Relaxed structures: LaYO3

In LaYO3, a fraction x of the Y atoms was replaced by Lu. Every composition used one cell of 10 atoms with 2 of these sites, and the atoms and the lattice relaxed.

LaYO3 (P-6m2), relaxed in PBEsol (GPAW):
{"group": "P-6m2", "cell": {"a": 6.112, "c": 3.125}, "sites": [["La", "1d", "1/3", "2/3", 0.5], ["O", "3j", 0.5079, 0.0159, 0], ["Y", "1f", "2/3", "1/3", 0.5]]}

LaYO3 (P-6m2), relaxed in optB88-vdW (VASP):
{"group": "P-6m2", "cell": {"a": 6.156, "c": 3.161}, "sites": [["La", "1f", "2/3", "1/3", 0.5], ["O", "3j", 0.0152, 0.5076, 0], ["Y", "1d", "1/3", "2/3", 0.5]]}

LaYO3 (P-6m2), relaxed in TM (VASP):
{"group": "P-6m2", "cell": {"a": 6.149, "c": 3.15}, "sites": [["La", "1f", "2/3", "1/3", 0.5], ["O", "3j", 0.015, 0.5075, 0], ["Y", "1d", "1/3", "2/3", 0.5]]}

LaYO3 (P-6m2), relaxed in PBE0 (VASP):
{"group": "P-6m2", "cell": {"a": 6.138, "c": 3.137}, "sites": [["La", "1d", "1/3", "2/3", 0.5], ["O", "3j", 0.5075, 0.015, 0], ["Y", "1f", "2/3", "1/3", 0.5]]}

LaLuO3 (P-6m2), relaxed in optB88-vdW (VASP):
{"group": "P-6m2", "cell": {"a": 6.105, "c": 3.118}, "sites": [["La", "1f", "2/3", "1/3", 0.5], ["Lu", "1d", "1/3", "2/3", 0.5], ["O", "3j", 0.0195, 0.5097, 0]]}

LaLuO3 (P-6m2), relaxed in HSE06 (VASP):
{"group": "P-6m2", "cell": {"a": 6.099, "c": 3.105}, "sites": [["La", "1f", "2/3", "1/3", 0.5], ["Lu", "1d", "1/3", "2/3", 0.5], ["O", "3j", 0.0179, 0.509, 0]]}

LaLuO3 (P-6m2), relaxed in PBE0 (VASP):
{"group": "P-6m2", "cell": {"a": 6.1, "c": 3.106}, "sites": [["La", "1d", "1/3", "2/3", 0.5], ["Lu", "1f", "2/3", "1/3", 0.5], ["O", "3j", 0.509, 0.018, 0]]}
